Relaxed structures: Ti5GeSi2

In Ti5GeSi2, one Si atom in 8 was replaced by As or Sn. All runs used one cell of 32 atoms, in which the atoms and the lattice relaxed.

Ti5GeSi2 (Fmmm), relaxed in r2SCAN:
{"group": "Fmmm", "cell": {"a": 9.293, "b": 9.294, "c": 11.483}, "sites": [["Ge", "8f", 0.25, 0.25, 0.25], ["Si", "8g", 0.131, 0, 0], ["Si", "8h", 0, 0.1311, 0.5], ["Ti", "8e", 0.25, 0.25, 0], ["Ti", "16m", 0, 0.1633, 0.1498], ["Ti", "16n", 0.1634, 0, 0.3502]]}

Ti5GeSi2 (Fmmm), relaxed in PBEsol:
{"group": "Fmmm", "cell": {"a": 9.243, "b": 9.246, "c": 11.346}, "sites": [["Ge", "8f", 0.25, 0.25, 0.25], ["Si", "8g", 0.1317, 0, 0.5], ["Si", "8h", 0, 0.1316, 0], ["Ti", "8e", 0.25, 0.25, 0], ["Ti", "16m", 0, 0.1632, 0.3494], ["Ti", "16n", 0.1631, 0, 0.1506]]}

As substituting for Si in Ti5GeSi2 (Fmmm), 1 in 8, relaxed in r2SCAN:
{"group": "Cmm2", "cell": {"a": 9.274, "b": 11.54, "c": 9.296}, "sites": [["As", "2b", 0, 0.5, 0.8857], ["Ge", "4c", 0.25, 0.25, 0.5001], ["Ge", "4c", 0.25, 0.25, 0.9989], ["Si", "2a", 0, 0, 0.1198], ["Si", "2a", 0, 0, 0.3812], ["Si", "2b", 0, 0.5, 0.6113], ["Si", "4d", 0.1311, 0, 0.7503], ["Si", "4d", 0.1313, 0.5, 0.2506], ["Ti", "4d", 0.2492, 0, 0.0007], ["Ti", "4d", 0.2498, 0, 0.5006], ["Ti", "4e", 0, 0.1485, 0.9143], ["Ti", "4e", 0, 0.1497, 0.5876], ["Ti", "4e", 0, 0.3479, 0.09], ["Ti", "4e", 0, 0.3486, 0.4121], ["Ti", "8f", 0.1631, 0.3505, 0.7483], ["Ti", "8f", 0.1637, 0.1499, 0.2495]]}

As substituting for Si in Ti5GeSi2 (Fmmm), 1 in 8, relaxed in PBEsol:
{"group": "Cmm2", "cell": {"a": 9.231, "b": 11.391, "c": 9.246}, "sites": [["As", "2b", 0, 0.5, 0.8856], ["Ge", "4c", 0.25, 0.25, 0.5003], ["Ge", "4c", 0.25, 0.25, 0.9989], ["Si", "2a", 0, 0, 0.1193], ["Si", "2a", 0, 0, 0.3818], ["Si", "2b", 0, 0.5, 0.6111], ["Si", "4d", 0.1317, 0, 0.7503], ["Si", "4d", 0.1319, 0.5, 0.2507], ["Ti", "4d", 0.2494, 0, 0.0006], ["Ti", "4d", 0.2498, 0, 0.5005], ["Ti", "4e", 0, 0.1493, 0.9141], ["Ti", "4e", 0, 0.1505, 0.5877], ["Ti", "4e", 0, 0.3475, 0.0895], ["Ti", "4e", 0, 0.3478, 0.412], ["Ti", "8f", 0.1627, 0.3499, 0.7487], ["Ti", "8f", 0.1635, 0.1507, 0.2497]]}

Sn substituting for Si in Ti5GeSi2 (Fmmm), 1 in 8, relaxed in r2SCAN:
{"group": "Cmm2", "cell": {"a": 9.366, "b": 11.515, "c": 9.385}, "sites": [["Ge", "4c", 0.25, 0.25, 0.4962], ["Ge", "4c", 0.25, 0.25, 0.9992], ["Si", "2a", 0, 0, 0.1215], ["Si", "2a", 0, 0, 0.3818], ["Si", "2b", 0, 0.5, 0.6107], ["Si", "4d", 0.1306, 0, 0.7506], ["Si", "4d", 0.1318, 0.5, 0.2506], ["Sn", "2b", 0, 0.5, 0.8903], ["Ti", "4d", 0.2404, 0, 0.0046], ["Ti", "4d", 0.2489, 0, 0.4998], ["Ti", "4e", 0, 0.1493, 0.5868], ["Ti", "4e", 0, 0.1497, 0.9144], ["Ti", "4e", 0, 0.3404, 0.1034], ["Ti", "4e", 0, 0.3487, 0.4108], ["Ti", "8f", 0.1641, 0.149, 0.2496], ["Ti", "8f", 0.1683, 0.3478, 0.7411]]}

Sn substituting for Si in Ti5GeSi2 (Fmmm), 1 in 8, relaxed in PBEsol:
{"group": "Cmm2", "cell": {"a": 9.319, "b": 11.372, "c": 9.332}, "sites": [["Ge", "4c", 0.25, 0.25, 0.4961], ["Ge", "4c", 0.25, 0.25, 0.999], ["Si", "2a", 0, 0, 0.121], ["Si", "2a", 0, 0, 0.3824], ["Si", "2b", 0, 0.5, 0.6104], ["Si", "4d", 0.1313, 0, 0.7507], ["Si", "4d", 0.1324, 0.5, 0.2506], ["Sn", "2b", 0, 0.5, 0.891], ["Ti", "4d", 0.2406, 0, 0.0046], ["Ti", "4d", 0.2489, 0, 0.4998], ["Ti", "4e", 0, 0.1501, 0.5868], ["Ti", "4e", 0, 0.1505, 0.9141], ["Ti", "4e", 0, 0.3394, 0.1032], ["Ti", "4e", 0, 0.348, 0.4108], ["Ti", "8f", 0.1638, 0.1497, 0.2496], ["Ti", "8f", 0.1676, 0.347, 0.7414]]}
